Trigonal Al4TiC4 from first principles

Al4TiC4 was derived from Al4ZrC4 (P-3m1) by replacing Zr by Ti.

How was it computed?
Structure relaxed by PBE in the program VASP. Relaxed separately: the machine-learned potential SevenNet-l3i5.

Computing times, on virtual CPUs of a shared server
Method | k-points | One run
PBE (VASP) | 12×12×2 | 2.7 min on 4 CPUs
SevenNet-l3i5 | n/a | 1.5 s on 1 CPU
One run is the wall time to compute the 18-atom cell from scratch, at fixed geometry with those k-points, plus any analysis of its bands, orbitals and charges, which differs between methods.

The density of states is a broadened average over interpolated bands, and can be 20% or more from the value at the Fermi level itself. The formation energy's elemental references include diamond-cubic C.

What does the calculation predict?
Method | Formation energy (eV/atom) | Volume per atom (Å³) | Bulk modulus (GPa) | Density of states within 0.4 eV of E_F (states/eV per atom)
PBE | −0.271 | 11.28 | n/a | 0.15
SevenNet-l3i5 | −0.283 | 11.29 | 168 | n/a

It has no band gap in PBE, and the states at the Fermi level are mainly C p and Ti d.

What is known of its stability?
At 0 K, SevenNet-l3i5 finds no imaginary vibration in a supercell of 72 atoms.

Where are the atoms?
The crystal is trigonal, P-3m1 (No. 164), with a = 3.295 Å, c = 21.587 Å. Its sites are C 1b (0, 0, 1/2), 2c (0, 0, 0.2460), 1a (0, 0, 0), 2d (2/3, 1/3, 0.3640), 2d (2/3, 1/3, 0.1146); Al 2d (2/3, 1/3, 0.4534), 2c (0, 0, 0.1556), 2c (0, 0, 0.3473), 2d (2/3, 1/3, 0.2607); Ti 2d (1/3, 2/3, 0.0557).